Relaxed structures: Ge7Si3

In Ge7Si3, every Si atom was replaced by C or Sn. Each began in the structure of Ge7Si3, and the atoms and the lattice relaxed within its symmetry.

Ge7Si3 (Imm2), relaxed in r2SCAN (our DFT code):
{"group": "Imm2", "cell": {"a": 3.957, "b": 3.957, "c": 27.963}, "sites": [["Ge", "2a", 0, 0, 0.3517], ["Ge", "2a", 0, 0, 0.7493], ["Ge", "2a", 0, 0, 0.9498], ["Ge", "2b", 0, 0.5, 0.0014], ["Ge", "2b", 0, 0.5, 0.1979], ["Ge", "2b", 0, 0.5, 0.5996], ["Ge", "2b", 0, 0.5, 0.8004], ["Si", "2a", 0, 0, 0.1489], ["Si", "2a", 0, 0, 0.5503], ["Si", "2b", 0, 0.5, 0.4008]]}

Ge7Si3 (Imm2), relaxed in PBEsol (our DFT code):
{"group": "Imm2", "cell": {"a": 3.956, "b": 3.956, "c": 27.936}, "sites": [["Ge", "2a", 0, 0, 0.1996], ["Ge", "2a", 0, 0, 0.4004], ["Ge", "2a", 0, 0, 0.8022], ["Ge", "2a", 0, 0, 0.9986], ["Ge", "2b", 0, 0.5, 0.1482], ["Ge", "2b", 0, 0.5, 0.5502], ["Ge", "2b", 0, 0.5, 0.7508], ["Si", "2a", 0, 0, 0.5992], ["Si", "2b", 0, 0.5, 0.3512], ["Si", "2b", 0, 0.5, 0.9497]]}

Ge7Si3 (Imm2), relaxed in HSE06 (our DFT code):
{"group": "Imm2", "cell": {"a": 3.963, "b": 3.963, "c": 28.006}, "sites": [["Ge", "2a", 0, 0, 0.0014], ["Ge", "2a", 0, 0, 0.1979], ["Ge", "2a", 0, 0, 0.5996], ["Ge", "2a", 0, 0, 0.8004], ["Ge", "2b", 0, 0.5, 0.3518], ["Ge", "2b", 0, 0.5, 0.7492], ["Ge", "2b", 0, 0.5, 0.9498], ["Si", "2a", 0, 0, 0.4008], ["Si", "2b", 0, 0.5, 0.1488], ["Si", "2b", 0, 0.5, 0.5503]]}

Ge7Si3 (Imm2), relaxed in LDA (CP2K):
{"group": "Imm2", "cell": {"a": 3.907, "b": 3.907, "c": 27.601}, "sites": [["Ge", "2a", 0, 0, 0.0012], ["Ge", "2a", 0, 0, 0.1982], ["Ge", "2a", 0, 0, 0.5997], ["Ge", "2a", 0, 0, 0.8003], ["Ge", "2b", 0, 0.5, 0.3515], ["Ge", "2b", 0, 0.5, 0.7494], ["Ge", "2b", 0, 0.5, 0.9498], ["Si", "2a", 0, 0, 0.4007], ["Si", "2b", 0, 0.5, 0.1491], ["Si", "2b", 0, 0.5, 0.5503]]}

Ge7C3 (Imm2), relaxed in r2SCAN (our DFT code):
{"group": "Imm2", "cell": {"a": 3.518, "b": 3.548, "c": 25.34}, "sites": [["C", "2a", 0, 0, 0.4073], ["C", "2b", 0, 0.5, 0.1382], ["C", "2b", 0, 0.5, 0.5547], ["Ge", "2a", 0, 0, 0.0116], ["Ge", "2a", 0, 0, 0.1809], ["Ge", "2a", 0, 0, 0.5961], ["Ge", "2a", 0, 0, 0.8026], ["Ge", "2b", 0, 0.5, 0.3649], ["Ge", "2b", 0, 0.5, 0.7432], ["Ge", "2b", 0, 0.5, 0.9504]]}

Ge7C3 (Imm2), relaxed in PBEsol (our DFT code):
{"group": "Imm2", "cell": {"a": 3.497, "b": 3.549, "c": 25.387}, "sites": [["C", "2a", 0, 0, 0.4077], ["C", "2b", 0, 0.5, 0.1379], ["C", "2b", 0, 0.5, 0.5547], ["Ge", "2a", 0, 0, 0.0122], ["Ge", "2a", 0, 0, 0.1799], ["Ge", "2a", 0, 0, 0.5959], ["Ge", "2a", 0, 0, 0.8026], ["Ge", "2b", 0, 0.5, 0.3659], ["Ge", "2b", 0, 0.5, 0.743], ["Ge", "2b", 0, 0.5, 0.9503]]}

Ge7C3 (Imm2), relaxed in HSE06 (our DFT code):
{"group": "Imm2", "cell": {"a": 3.529, "b": 3.529, "c": 25.304}, "sites": [["C", "2a", 0, 0, 0.362], ["C", "2a", 0, 0, 0.9453], ["C", "2b", 0, 0.5, 0.5925], ["Ge", "2a", 0, 0, 0.1353], ["Ge", "2a", 0, 0, 0.5498], ["Ge", "2a", 0, 0, 0.7573], ["Ge", "2b", 0, 0.5, 0.197], ["Ge", "2b", 0, 0.5, 0.4038], ["Ge", "2b", 0, 0.5, 0.8191], ["Ge", "2b", 0, 0.5, 0.9879]]}

Ge7Sn3 (Imm2), relaxed in r2SCAN (our DFT code):
{"group": "Imm2", "cell": {"a": 4.205, "b": 4.208, "c": 29.819}, "sites": [["Ge", "2a", 0, 0, 0.2068], ["Ge", "2a", 0, 0, 0.6013], ["Ge", "2a", 0, 0, 0.7986], ["Ge", "2a", 0, 0, 0.9959], ["Ge", "2b", 0, 0.5, 0.3445], ["Ge", "2b", 0, 0.5, 0.7526], ["Ge", "2b", 0, 0.5, 0.9502], ["Sn", "2a", 0, 0, 0.3972], ["Sn", "2b", 0, 0.5, 0.1539], ["Sn", "2b", 0, 0.5, 0.5489]]}

Ge7Sn3 (Imm2), relaxed in PBEsol (our DFT code):
{"group": "Imm2", "cell": {"a": 4.196, "b": 4.205, "c": 29.792}, "sites": [["Ge", "2a", 0, 0, 0.3444], ["Ge", "2a", 0, 0, 0.7527], ["Ge", "2a", 0, 0, 0.9502], ["Ge", "2b", 0, 0.5, 0.2069], ["Ge", "2b", 0, 0.5, 0.6013], ["Ge", "2b", 0, 0.5, 0.7986], ["Ge", "2b", 0, 0.5, 0.9957], ["Sn", "2a", 0, 0, 0.1541], ["Sn", "2a", 0, 0, 0.5489], ["Sn", "2b", 0, 0.5, 0.3971]]}

Ge7Sn3 (Imm2), relaxed in HSE06 (our DFT code):
{"group": "Imm2", "cell": {"a": 4.207, "b": 4.209, "c": 29.828}, "sites": [["Ge", "2a", 0, 0, 0.004], ["Ge", "2a", 0, 0, 0.2013], ["Ge", "2a", 0, 0, 0.3987], ["Ge", "2a", 0, 0, 0.7934], ["Ge", "2b", 0, 0.5, 0.1554], ["Ge", "2b", 0, 0.5, 0.5498], ["Ge", "2b", 0, 0.5, 0.7475], ["Sn", "2a", 0, 0, 0.6026], ["Sn", "2b", 0, 0.5, 0.3462], ["Sn", "2b", 0, 0.5, 0.9511]]}

Ge7Sn3 (Imm2), relaxed in LDA (CP2K):
{"group": "Imm2", "cell": {"a": 4.135, "b": 4.139, "c": 29.281}, "sites": [["Ge", "2a", 0, 0, 0.2065], ["Ge", "2a", 0, 0, 0.6013], ["Ge", "2a", 0, 0, 0.7987], ["Ge", "2a", 0, 0, 0.996], ["Ge", "2b", 0, 0.5, 0.3447], ["Ge", "2b", 0, 0.5, 0.7526], ["Ge", "2b", 0, 0.5, 0.9502], ["Sn", "2a", 0, 0, 0.3973], ["Sn", "2b", 0, 0.5, 0.1538], ["Sn", "2b", 0, 0.5, 0.5489]]}
